Relaxed structures: MgS

A uniaxial stress strained MgS along [1-100]. Positive strain is tensile. The atoms and the rest of the lattice relaxed, so that the only stress is the imposed one.

MgS (P63mc), -0.5% uniaxial strain along [1-100], relaxed in PBE (VASP):
{"group": "Cmc2_1", "cell": {"a": 4.042, "b": 6.95, "c": 19.67}, "sites": [["Mg", "4a", 0, 0.0015, 0.4998], ["Mg", "4a", 0, 0.332, 0.8339], ["Mg", "4a", 0, 0.3331, 0.1669], ["S", "4a", 0, 0.0024, 0.3747], ["S", "4a", 0, 0.3325, 0.7084], ["S", "4a", 0, 0.3328, 0.0414]]}

MgS (P63mc), -1% uniaxial strain along [1-100], relaxed in PBE (VASP):
{"group": "Cmc2_1", "cell": {"a": 4.051, "b": 6.915, "c": 19.691}, "sites": [["Mg", "4a", 0, 0.0031, 0.4998], ["Mg", "4a", 0, 0.3307, 0.8338], ["Mg", "4a", 0, 0.3329, 0.1668], ["S", "4a", 0, 0.0048, 0.3748], ["S", "4a", 0, 0.3317, 0.7084], ["S", "4a", 0, 0.3323, 0.0414]]}

MgS (P63mc), -1.5% uniaxial strain along [1-100], relaxed in PBE (VASP):
{"group": "Cmc2_1", "cell": {"a": 4.062, "b": 6.88, "c": 19.707}, "sites": [["Mg", "4a", 0, 0.0059, 0.4997], ["Mg", "4a", 0, 0.3279, 0.8337], ["Mg", "4a", 0, 0.3329, 0.1667], ["S", "4a", 0, 0.0087, 0.3748], ["S", "4a", 0, 0.3305, 0.7085], ["S", "4a", 0, 0.3306, 0.0415]]}

MgS (P63mc), -1.5% uniaxial strain along [1-100], other dimensions held, relaxed in PBE (VASP):
{"group": "Cmc2_1", "cell": {"a": 4.033, "b": 6.88, "c": 19.648}, "sites": [["Mg", "4a", 0, 0.0033, 0.4997], ["Mg", "4a", 0, 0.3307, 0.8337], ["Mg", "4a", 0, 0.3327, 0.1667], ["S", "4a", 0, 0.0049, 0.3749], ["S", "4a", 0, 0.3318, 0.7085], ["S", "4a", 0, 0.3322, 0.0415]]}
